Relaxed structures: Ti2RuAl3

One point defect at a time was put into Ti2RuAl3: Al vacancy; Ti vacancy; H interstitial. The perfect cell has 36 atoms. Its lattice was held, and the atoms relaxed.

Ti2RuAl3 (P63/mmc), relaxed in r2SCAN+SOC:
{"group": "P6_3/mmc", "cell": {"a": 5.11, "c": 8.179}, "sites": [["Al", "6h", 0.1678, 0.3355, 0.75], ["Ru", "2a", 0, 0, 0], ["Ti", "4f", "1/3", "2/3", 0.0556]]}

A neutral Al vacancy in Ti2RuAl3 (P63/mmc), 36-atom cell, relaxed in r2SCAN:
{"group": "Amm2", "cell": {"a": 8.18, "b": 15.326, "c": 8.849}, "sites": [["Al", "2a", 0, 0, 0.833], ["Al", "4d", 0, 0.0825, 0.0835], ["Al", "4d", 0, 0.0853, 0.5817], ["Al", "4d", 0, 0.1679, 0.3338], ["Al", "4d", 0, 0.2485, 0.0818], ["Al", "4e", 0.5, 0.0826, 0.2765], ["Al", "4e", 0.5, 0.0827, 0.7195], ["Al", "4e", 0.5, 0.1578, 0.998], ["Al", "4e", 0.5, 0.249, 0.7499], ["Ru", "4c", 0.2455, 0, 0.6618], ["Ru", "8f", 0.2511, 0.1652, 0.1687], ["Ti", "4c", 0.195, 0, 0.3451], ["Ti", "4c", 0.306, 0, 0.01], ["Ti", "8f", 0.1981, 0.1627, 0.8293], ["Ti", "8f", 0.3025, 0.1746, 0.4982]]}

A neutral Al vacancy in Ti2RuAl3 (P63/mmc), 36-atom cell, relaxed in PBEsol:
{"group": "Amm2", "cell": {"a": 8.146, "b": 15.273, "c": 8.818}, "sites": [["Al", "2a", 0, 0, 0.8331], ["Al", "4d", 0, 0.0822, 0.0835], ["Al", "4d", 0, 0.0859, 0.5821], ["Al", "4d", 0, 0.1679, 0.3341], ["Al", "4d", 0, 0.2482, 0.0816], ["Al", "4e", 0.5, 0.0826, 0.2818], ["Al", "4e", 0.5, 0.0832, 0.714], ["Al", "4e", 0.5, 0.1563, 0.9973], ["Al", "4e", 0.5, 0.249, 0.75], ["Ru", "4c", 0.2455, 0, 0.6601], ["Ru", "8f", 0.2514, 0.1648, 0.1686], ["Ti", "4c", 0.1959, 0, 0.3473], ["Ti", "4c", 0.3045, 0, 0.012], ["Ti", "8f", 0.1993, 0.1621, 0.8284], ["Ti", "8f", 0.3011, 0.1761, 0.4981]]}

A neutral Al vacancy in Ti2RuAl3 (P63/mmc), 36-atom cell, relaxed in r2SCAN+SOC:
{"group": "Amm2", "cell": {"a": 8.179, "b": 15.329, "c": 8.85}, "sites": [["Al", "2b", 0.5, 0, 0.4987], ["Al", "4d", 0, 0.0825, 0.9426], ["Al", "4d", 0, 0.0828, 0.3889], ["Al", "4d", 0, 0.1582, 0.6649], ["Al", "4d", 0, 0.2492, 0.4172], ["Al", "4e", 0.5, 0.0824, 0.7496], ["Al", "4e", 0.5, 0.0854, 0.2484], ["Al", "4e", 0.5, 0.1679, 0.0004], ["Al", "4e", 0.5, 0.2486, 0.7484], ["Ru", "4c", 0.2533, 0, 0.3263], ["Ru", "8f", 0.249, 0.1653, 0.8352], ["Ti", "4c", 0.1937, 0, 0.6766], ["Ti", "4c", 0.3056, 0, 0.0113], ["Ti", "8f", 0.1971, 0.1741, 0.1655], ["Ti", "8f", 0.3023, 0.1632, 0.496]]}

A neutral Ti vacancy in Ti2RuAl3 (P63/mmc), 36-atom cell, relaxed in r2SCAN:
{"group": "P31m", "cell": {"a": 8.849, "c": 8.18}, "sites": [["Al", "3c", 0, 0.4973, 0.267], ["Al", "3c", 0, 0.8333, 0.7689], ["Al", "6d", 0.1683, 0.3372, 0.2416], ["Al", "6d", 0.1683, 0.6686, 0.7385], ["Ru", "3c", 0, 0.6325, 0.998], ["Ru", "3c", 0, 0.6841, 0.498], ["Ti", "1a", 0, 0, 0.462], ["Ti", "2b", "1/3", "2/3", 0.0617], ["Ti", "2b", "1/3", "2/3", 0.4418], ["Ti", "3c", 0, 0.3263, 0.5574], ["Ti", "3c", 0, 0.3433, 0.9425]]}

A neutral Ti vacancy in Ti2RuAl3 (P63/mmc), 36-atom cell, relaxed in PBEsol:
{"group": "P31m", "cell": {"a": 8.818, "c": 8.146}, "sites": [["Al", "3c", 0, 0.4978, 0.2714], ["Al", "3c", 0, 0.8336, 0.7731], ["Al", "6d", 0.1682, 0.3378, 0.2394], ["Al", "6d", 0.1688, 0.6695, 0.7368], ["Ru", "3c", 0, 0.6293, 0.9978], ["Ru", "3c", 0, 0.6891, 0.498], ["Ti", "1a", 0, 0, 0.4578], ["Ti", "2b", "1/3", "2/3", 0.0617], ["Ti", "2b", "1/3", "2/3", 0.4417], ["Ti", "3c", 0, 0.3254, 0.5582], ["Ti", "3c", 0, 0.3464, 0.9427]]}

A neutral Ti vacancy in Ti2RuAl3 (P63/mmc), 36-atom cell, relaxed in r2SCAN+SOC:
{"group": "P31m", "cell": {"a": 8.85, "c": 8.179}, "sites": [["Al", "3c", 0, 0.1666, 0.2309], ["Al", "3c", 0, 0.5025, 0.7324], ["Al", "6d", 0.1683, 0.8309, 0.7585], ["Al", "6d", 0.1683, 0.4996, 0.2615], ["Ru", "3c", 0, 0.3154, 0.5019], ["Ru", "3c", 0, 0.3676, 0.0019], ["Ti", "1a", 0, 0, 0.5397], ["Ti", "2b", "1/3", "2/3", 0.558], ["Ti", "2b", "1/3", "2/3", 0.9383], ["Ti", "3c", 0, 0.6566, 0.0575], ["Ti", "3c", 0, 0.6734, 0.4428]]}

A neutral H interstitial in Ti2RuAl3 (P63/mmc), 36-atom cell, relaxed in r2SCAN:
37
Lattice="0 0 8.1802 0 8.8487 0 -7.6632 -4.4243 0" pbc="T T T"
Ru -5.124 -0.054 0.012
Ru -2.599 4.422 0.012
Ru -0.017 8.799 0.012
Ti -5.132 2.918 0.468
Ti -0.02 2.911 0.465
Ti -2.577 7.332 0.481
Al -5.154 -1.523 2.048
Al -6.424 0.707 2.016
Al -3.841 0.7 2.048
Al -1.304 0.703 2.05
Al -2.577 2.898 2.027
Al -6.397 5.126 2.061
Al -3.86 5.13 2.085
Al -1.29 5.124 2.057
Al -0.024 7.323 2.057
Ti -5.127 2.887 3.644
Ti -0.033 2.902 3.643
Ti -2.506 7.321 3.631
H -4.312 -1.459 4.102
Ru -5.187 0.056 4.102
Ru -2.545 4.328 4.102
Ru -0.02 8.804 4.102
Ti -2.566 1.44 4.561
Ti -5.156 5.791 4.573
Ti -0.005 5.844 4.561
Al -6.399 3.642 6.147
Al -3.861 3.639 6.147
Al -2.582 5.868 6.119
Al -1.31 8.064 6.144
Al -6.418 -0.788 6.157
Al -3.836 -0.762 6.156
Al -0.026 1.441 6.155
Al -5.133 1.453 6.188
Al -1.29 3.641 6.177
Ti -2.58 1.433 7.739
Ti -5.13 5.858 7.724
Ti -0.03 5.864 7.736

A neutral H interstitial in Ti2RuAl3 (P63/mmc), 36-atom cell, relaxed in PBEsol:
37
Lattice="0 0 8.1461 0 8.8177 0 -7.6363 -4.4088 0" pbc="T T T"
Ru -5.1 -0.064 0.012
Ru -2.59 4.407 0.012
Ru -0.023 8.778 0.012
Ti -5.113 2.91 0.462
Ti -0.022 2.899 0.46
Ti -2.57 7.306 0.475
Al -5.138 -1.519 2.047
Al -6.401 0.707 2
Al -3.826 0.696 2.04
Al -1.3 0.704 2.047
Al -2.57 2.887 2.017
Al -1.283 5.106 2.048
Al -0.023 7.296 2.042
Al -6.373 5.107 2.051
Al -3.847 5.116 2.08
Ti -5.11 2.876 3.634
Ti -0.036 2.893 3.635
Ti -2.487 7.297 3.617
H -4.296 -1.456 4.085
Ru -5.172 0.06 4.085
Ru -2.536 4.313 4.085
Ru -0.016 8.766 4.085
Ti -2.557 1.438 4.535
Ti -0.004 5.824 4.536
Ti -5.145 5.763 4.553
Al -6.395 -0.788 6.13
Al -3.821 -0.758 6.123
Al -0.028 1.438 6.123
Al -6.376 3.628 6.128
Al -3.849 3.625 6.122
Al -2.576 5.85 6.091
Al -1.305 8.033 6.119
Al -5.117 1.448 6.17
Al -1.284 3.63 6.153
Ti -2.569 1.429 7.71
Ti -5.111 5.839 7.695
Ti -0.033 5.843 7.708

A neutral H interstitial in Ti2RuAl3 (P63/mmc), 36-atom cell, relaxed in r2SCAN+SOC:
37
Lattice="0 0 8.1791 0 8.8499 0 -7.6643 -4.425 0" pbc="T T T"
Ru -5.123 -0.057 0.012
Ru -2.6 4.423 0.012
Ru -0.017 8.799 0.012
Ti -5.133 2.918 0.47
Ti -0.021 2.912 0.466
Ti -2.579 7.333 0.483
Al -5.155 -1.523 2.048
Al -6.424 0.707 2.015
Al -3.841 0.7 2.048
Al -1.304 0.704 2.049
Al -2.578 2.899 2.026
Al -6.398 5.127 2.06
Al -3.861 5.131 2.086
Al -1.29 5.124 2.057
Al -0.023 7.324 2.057
Ti -5.128 2.886 3.641
Ti -0.033 2.904 3.642
Ti -2.506 7.323 3.629
H -4.313 -1.46 4.102
Ru -5.186 0.053 4.102
Ru -2.545 4.328 4.102
Ru -0.021 8.807 4.102
Ti -2.567 1.441 4.561
Ti -5.158 5.792 4.574
Ti -0.005 5.844 4.562
Al -6.401 3.642 6.146
Al -3.862 3.639 6.146
Al -2.583 5.869 6.117
Al -1.31 8.065 6.143
Al -6.419 -0.788 6.156
Al -3.837 -0.762 6.155
Al -0.027 1.442 6.154
Al -5.134 1.452 6.188
Al -1.291 3.642 6.177
Ti -2.581 1.434 7.737
Ti -5.13 5.86 7.72
Ti -0.03 5.865 7.733
